Computed properties of Co4PtNiAl2 (Cmmm)

The starting structure is that of Co2NiAl (I4/mmm), with 1/2 of the Ni replaced by Pt in one ordered arrangement.

How was it computed?
PBEsol: plane-wave DFT (VASP), gave the structure
MACE-MPA-0: machine-learned potential, relaxed for itself

Computing times, on virtual CPUs of a shared Intel Xeon server
Method | k-points | One run
PBEsol (VASP) | 9×9×7 | not given
MACE-MPA-0 | n/a | under 1 s on 1 CPU
PBEsol+DMFT (w2dynamics) | 10×10×8 | 11 min on 8 CPUs
One run is the wall time to compute the 8-atom cell from scratch, at fixed geometry with those k-points, plus any analysis of its bands, orbitals and charges, which differs between methods. DMFT's k-points and times are for primitive cells, which can have fewer atoms, and one run covers its bands and all the iterations of its loop.

The density of states is a broadened average over interpolated bands, and can be 20% or more from the value at the Fermi level itself. The spins were started parallel, and another order may lie lower.

Where are the atoms?
data_Co4PtNiAl2
_symmetry_space_group_name_H-M 'Cmmm'
_symmetry_Int_Tables_number 65
_cell_length_a 5.065
_cell_length_b 7.23
_cell_length_c 5.093
_cell_angle_alpha 90
_cell_angle_beta 90
_cell_angle_gamma 90
loop_
_atom_site_label
_atom_site_fract_x
_atom_site_fract_y
_atom_site_fract_z
Al1 0 0 0
Al2 0 0.5 0.5
Co1 0.25 0.25 0.2375
Ni1 0 0.5 0
Pt1 0 0 0.5

What is known of its stability?
At 0 K, MACE-MPA-0 finds no imaginary vibration in a supercell of 64 atoms.

What does the calculation predict?
Formation energy (eV/atom): PBEsol gives −0.293, MACE-MPA-0 gives −0.298
Spin moment per atom (μB): PBEsol gives 0.68
Volume per atom (Å³): PBEsol gives 11.66, MACE-MPA-0 gives 12.20
Bulk modulus (GPa): MACE-MPA-0 gives 173
Density of states at E_F (states/eV per atom): PBEsol gives 1.09

It has no band gap in PBEsol, and the states at the Fermi level are mainly Co d. r2SCAN-L in the program VASP has no result, as it failed a test of convergence. Dynamical mean-field theory (PBEsol+DMFT in w2dynamics; U = 7.3 eV and J = 0.88 eV on Co d; U = 8.5 eV and J = 0.93 eV on Ni d) describes the paramagnet at 600 K. Such results depend on U and J. The paramagnet is a Fermi liquid. It has a mass enhancement of 1.9 and no large unscreened d moment.